Computed properties of Zr8In4Al3Ga (I4/mmm)

This crystal was derived from Zr2InAl (P4/mmm) by replacing 25% of the Al by Ga in an ordered pattern.

The geometry is from r2SCAN (VASP, 450 eV cutoff) under symmetry constraints. Values from PBEsol (VASP) and the machine-learned potential PET-MAD-S 1.6 follow a separate relaxation.

Computing times, on virtual CPUs of a shared AMD EPYC server
Method | k-points | One run
r2SCAN (VASP) | 5×5×5 | 3.3 min on 12 CPUs
PBEsol (VASP) | 5×5×5 | 3.3 min on 4 CPUs
r2SCAN-L (VASP) | 5×5×5 | 9.7 min on 4 CPUs
PET-MAD-S 1.6 | n/a | under 1 s on 1 CPU
One run is the wall time to compute the 16-atom cell from scratch, at fixed geometry with those k-points, plus any analysis of its bands, orbitals and charges, which differs between methods.

The density of states is a broadened average over interpolated bands, and can be 20% or more from the value at the Fermi level itself.

data_Zr8In4Al3Ga
_symmetry_space_group_name_H-M 'I4/mmm'
_symmetry_Int_Tables_number 139
_cell_length_a 6.147
_cell_length_b 6.147
_cell_length_c 17.368
_cell_angle_alpha 90
_cell_angle_beta 90
_cell_angle_gamma 90
loop_
_atom_site_label
_atom_site_fract_x
_atom_site_fract_y
_atom_site_fract_z
Ga1 0 0 0.5
Al1 0 0.5 0
Al2 0 0 0
Zr1 0.2505 0.2505 0.1149
In1 0 0 0.2499
In2 0 0.5 0.25

Property | Method and value
Formation energy (eV/atom) | r2SCAN gives −0.489, PBEsol gives −0.452, PET-MAD-S 1.6 gives −0.489
Volume per atom (Å³) | r2SCAN gives 20.50, PBEsol gives 19.95, PET-MAD-S 1.6 gives 20.49
Bulk modulus (GPa) | PET-MAD-S 1.6 gives 93
Density of states within 0.4 eV of E_F (states/eV per atom) | r2SCAN gives 0.58, PBEsol gives 0.64

It has no band gap in r2SCAN, and the states at the Fermi level are mainly Zr d.

At 0 K, PET-MAD-S 1.6 finds no imaginary vibration in a supercell of 64 atoms.